Relaxed structures: Lu2TaNbO8

In Lu2TaNbO8, every Lu atom was replaced by Al, Sc or Y. Each began in the structure of Lu2TaNbO8, and the atoms and the lattice relaxed within its symmetry.

Lu2TaNbO8 (Immm), unstable to distortion according to a learned potential, relaxed in PBE (CP2K):
{"group": "Immm", "cell": {"a": 6.428, "b": 6.87, "c": 7.08}, "sites": [["Lu", "4f", 0.2493, 0, 0.5], ["Nb", "2a", 0, 0, 0], ["O", "4g", 0, 0.2838, 0], ["O", "4h", 0, 0.2159, 0.5], ["O", "8m", 0.247, 0.5, 0.3201], ["Ta", "2b", 0, 0.5, 0.5]]}

Al2TaNbO8 (Immm), relaxed in r2SCAN (VASP):
{"group": "Immm", "cell": {"a": 5.978, "b": 6.381, "c": 6.492}, "sites": [["Al", "4f", 0.2493, 0, 0.5], ["Nb", "2a", 0, 0, 0], ["O", "4g", 0, 0.3081, 0], ["O", "4h", 0, 0.1912, 0.5], ["O", "8m", 0.2496, 0.5, 0.2981], ["Ta", "2b", 0, 0.5, 0.5]]}

Al2TaNbO8 (Immm), relaxed in PBEsol (VASP):
{"group": "Immm", "cell": {"a": 5.959, "b": 6.385, "c": 6.514}, "sites": [["Al", "4f", 0.2494, 0, 0.5], ["Nb", "2a", 0, 0, 0], ["O", "4g", 0, 0.3077, 0], ["O", "4h", 0, 0.1915, 0.5], ["O", "8m", 0.25, 0.5, 0.2987], ["Ta", "2b", 0, 0.5, 0.5]]}

Sc2TaNbO8 (Immm), relaxed in PBE (CP2K):
{"group": "Immm", "cell": {"a": 6.271, "b": 6.685, "c": 6.911}, "sites": [["Nb", "2a", 0, 0, 0], ["O", "4g", 0, 0.2936, 0], ["O", "4h", 0, 0.2064, 0.5], ["O", "8m", 0.2475, 0.5, 0.3145], ["Sc", "4f", 0.2492, 0, 0.5], ["Ta", "2b", 0, 0.5, 0.5]]}

Y2TaNbO8 (Immm), unstable to distortion according to a learned potential, relaxed in r2SCAN (VASP):
{"group": "Immm", "cell": {"a": 6.46, "b": 6.915, "c": 7.129}, "sites": [["Nb", "2a", 0, 0, 0], ["O", "4g", 0, 0.2798, 0], ["O", "4h", 0, 0.218, 0.5], ["O", "8m", 0.2485, 0.5, 0.3223], ["Ta", "2b", 0, 0.5, 0.5], ["Y", "4f", 0.2497, 0, 0.5]]}

Y2TaNbO8 (Immm), unstable to distortion according to a learned potential, relaxed in PBEsol (VASP):
{"group": "Immm", "cell": {"a": 6.427, "b": 6.897, "c": 7.097}, "sites": [["Nb", "2a", 0, 0, 0], ["O", "4g", 0, 0.2804, 0], ["O", "4h", 0, 0.2172, 0.5], ["O", "8m", 0.2489, 0.5, 0.3217], ["Ta", "2b", 0, 0.5, 0.5], ["Y", "4f", 0.2497, 0, 0.5]]}

Sc2TaNbO8 (Immm), held on the lattice of Lu2TaNbO8, relaxed in r2SCAN (VASP):
{"group": "Immm", "cell": {"a": 6.403, "b": 6.851, "c": 7.032}, "sites": [["Nb", "2a", 0, 0, 0], ["O", "4g", 0, 0.2907, 0], ["O", "4h", 0, 0.2075, 0.5], ["O", "8m", 0.2486, 0.5, 0.3176], ["Sc", "4f", 0.2492, 0, 0.5], ["Ta", "2b", 0, 0.5, 0.5]]}

Sc2TaNbO8 (Immm), held on the lattice of Lu2TaNbO8, relaxed in PBEsol (VASP):
{"group": "Immm", "cell": {"a": 6.371, "b": 6.837, "c": 7.009}, "sites": [["Nb", "2a", 0, 0, 0], ["O", "4g", 0, 0.2913, 0], ["O", "4h", 0, 0.2069, 0.5], ["O", "8m", 0.249, 0.5, 0.3172], ["Sc", "4f", 0.2493, 0, 0.5], ["Ta", "2b", 0, 0.5, 0.5]]}

Sc2TaNbO8 (Immm), held on the lattice of Lu2TaNbO8, relaxed in PBE (CP2K):
{"group": "Immm", "cell": {"a": 6.428, "b": 6.87, "c": 7.08}, "sites": [["Nb", "2a", 0, 0, 0], ["O", "4g", 0, 0.292, 0], ["O", "4h", 0, 0.2075, 0.5], ["O", "8m", 0.2469, 0.5, 0.3188], ["Sc", "4f", 0.2489, 0, 0.5], ["Ta", "2b", 0, 0.5, 0.5]]}
